Relaxed structures: Ba2OI2

One point defect at a time was put into Ba2OI2: O vacancy; I vacancy; Li interstitial. The perfect cell has 30 atoms. Its lattice was held, and the atoms relaxed.

Ba2OI2 (Ibam), relaxed in LDA:
{"group": "Ibam", "cell": {"a": 7.241, "b": 13.725, "c": 6.651}, "sites": [["Ba", "8j", 0.176, 0.095, 0], ["I", "8j", 0.1618, 0.35, 0], ["O", "4a", 0, 0, 0.25]]}

A neutral O vacancy in Ba2OI2 (Ibam), 30-atom cell, spin-polarized, relaxed in LDA:
{"group": "C2", "cell": {"a": 9.832, "b": 13.725, "c": 15.145, "beta": 104.01}, "sites": [["Ba", "4c", 0.0288, 0.6824, 0.6529], ["Ba", "4c", 0.0402, 0.992, 0.1432], ["Ba", "4c", 0.1243, 0.1773, 0.6891], ["Ba", "4c", 0.1333, 0.4908, 0.1871], ["Ba", "4c", 0.2005, 0.1801, 0.9753], ["Ba", "4c", 0.2139, 0.4768, 0.4671], ["I", "4c", 0.0185, 0.9334, 0.6389], ["I", "4c", 0.0283, 0.7356, 0.1363], ["I", "4c", 0.1296, 0.4365, 0.6818], ["I", "4c", 0.1457, 0.2361, 0.1966], ["I", "4c", 0.1901, 0.436, 0.9677], ["I", "4c", 0.2103, 0.2217, 0.4717], ["O", "2a", 0, 0.0852, 0], ["O", "4c", 0.1629, 0.085, 0.8324], ["O", "4c", 0.1699, 0.5821, 0.333]]}

A neutral I vacancy in Ba2OI2 (Ibam), 30-atom cell, spin-polarized, relaxed in LDA:
29
Lattice="-3.6203 6.8624 -3.3256 -3.6203 -6.8624 -3.3256 -7.2406 0 13.3023" pbc="T T T"
I -4.811 -4.812 -3.311
Ba -4.886 -1.318 -3.343
I -6.073 2.067 -3.325
O -3.654 -0.051 -1.633
Ba -6 -5.553 -0.009
Ba -9.594 -1.271 -0.002
Ba -2.292 -1.294 0.013
Ba -4.908 1.292 -0.003
I -8.426 2.082 -0.033
I -4.734 4.828 0.072
O -10.865 0.016 1.657
O -3.646 -0.046 1.658
I -8.379 -2.053 3.26
Ba -4.917 -1.298 3.345
Ba -9.573 1.305 3.321
I -6.04 2.093 3.32
O -10.847 -0.003 4.98
O -3.637 0.016 4.979
Ba -9.572 -1.303 6.642
Ba -12.134 1.295 6.648
Ba -8.523 5.569 6.649
I -9.699 -4.804 6.661
I -6.065 -2.062 6.651
Ba -4.921 1.314 6.66
I -8.425 2.067 6.657
O -10.858 -0.011 8.316
I -8.415 -2.066 9.978
Ba -9.592 1.282 9.99
I -9.663 4.781 9.974

A neutral Li interstitial in Ba2OI2 (Ibam), 30-atom cell, relaxed in LDA:
{"group": "C2", "cell": {"a": 9.832, "b": 13.725, "c": 15.145, "beta": 104.01}, "sites": [["Ba", "4c", 0.0316, 0.9916, 0.1417], ["Ba", "4c", 0.0402, 0.678, 0.6435], ["Ba", "4c", 0.1217, 0.4897, 0.1853], ["Ba", "4c", 0.1495, 0.1836, 0.7025], ["Ba", "4c", 0.1822, 0.4792, 0.4666], ["Ba", "4c", 0.2053, 0.1785, 0.98], ["I", "4c", 0.0205, 0.9417, 0.6321], ["I", "4c", 0.0236, 0.7369, 0.1383], ["I", "4c", 0.1389, 0.2358, 0.1978], ["I", "4c", 0.1476, 0.436, 0.6953], ["I", "4c", 0.1808, 0.2182, 0.4691], ["I", "4c", 0.1952, 0.4324, 0.9705], ["Li", "2b", 0, 0.0796, 0.5], ["O", "2a", 0, 0.0859, 0], ["O", "2b", 0, 0.5839, 0.5], ["O", "4c", 0.1589, 0.5823, 0.3305], ["O", "4c", 0.1739, 0.0833, 0.8371]]}
